Relaxed structures: CdPbO2

In CdPbO2 at 3 GPa, every Cd atom was replaced by Mg, Zn or Ge. Each began in the structure of CdPbO2, and the atoms and the lattice relaxed at 3 GPa within its symmetry.

CdPbO2 (P4mm), at 3 GPa, relaxed in PBEsol (VASP):
{"group": "P4mm", "cell": {"a": 4.199, "c": 3.643}, "sites": [["Cd", "1a", 0, 0, 0.2089], ["O", "2c", 0, 0.5, 0.0328], ["Pb", "1b", 0.5, 0.5, 0.7255]]}

MgPbO2 (P4mm), at 3 GPa, relaxed in PBEsol (VASP):
{"group": "P4mm", "cell": {"a": 3.962, "c": 3.898}, "sites": [["Mg", "1a", 0, 0, 0.1389], ["O", "2c", 0, 0.5, 0.0595], ["Pb", "1b", 0.5, 0.5, 0.7421]]}

ZnPbO2 (P4mm), at 3 GPa, relaxed in PBEsol (VASP):
{"group": "P4mm", "cell": {"a": 3.965, "c": 3.761}, "sites": [["O", "2c", 0, 0.5, 0.0659], ["Pb", "1b", 0.5, 0.5, 0.7222], ["Zn", "1a", 0, 0, 0.146]]}

GePbO2 (P4mm), at 3 GPa, relaxed in PBEsol (VASP):
{"group": "P4mm", "cell": {"a": 3.708, "c": 4.364}, "sites": [["Ge", "1a", 0, 0, 0.2266], ["O", "2c", 0, 0.5, 0.0327], ["Pb", "1b", 0.5, 0.5, 0.7081]]}
